Trigonal ReSn2S6 from first principles

ReSn2S6 was modelled from TaSn2S6 (P-3m1; itself made from SnS2 by substitution) by replacing Ta by Re.

Our DFT code relaxed the cell in rVV10, with our DFT code's soft PAW datasets, plane waves to 420 eV, Gaussian smearing of 0.1 eV. That geometry also served for LDA (GPAW).

Computing times, on virtual CPUs of a shared Intel Xeon (Granite Rapids) server
Method | k-points | One run
rVV10 (our DFT code) | 10×10×2 | 2.4 min on 1 CPU
LDA (GPAW) | 10×10×2 | not given
One run is the wall time to compute the 9-atom cell from scratch, at fixed geometry with those k-points, plus any analysis of its bands, orbitals and charges, which differs between methods.

A machine-learned potential finds that this structure, once disturbed, distorts and gains at least 79 meV per atom. The density of states is a broadened average over interpolated bands, and can be 20% or more from the value at the Fermi level itself. The formation energy's elemental references include the S8 molecule. Bulk ReSn2S6 was computed with parallel spins. At its relaxed geometry under rVV10, the lower of two antiparallel starts ends within 15 meV per magnetic atom, so the true order is left open. The geometry comes from the rVV10 functional, which tends to make lattice constants too large, by up to about 3%.

Property | rVV10 | LDA
Formation energy (eV/atom) | −0.380 | n/a
Spin moment per atom (μB) | 0.10 | 0.07
Volume per atom (Å³) | 21.83 | n/a
Density of states at E_F (states/eV per atom) | 0.27 | 0.36

It has no band gap in rVV10, and the states at the Fermi level are mainly Re d.

{"space_group": "P-3m1 (No. 164)", "abc_angstrom": [3.636, 3.636, 17.153], "angles": [90, 90, 120], "sites": [["S", "2d", 0.3333, 0.6667, 0.2366], ["S", "2d", 0.6667, 0.3333, 0.0755], ["S", "2d", 0.6667, 0.3333, 0.4143], ["Sn", "2c", 0, 0, 0.3255], ["Re", "1a", 0, 0, 0]]}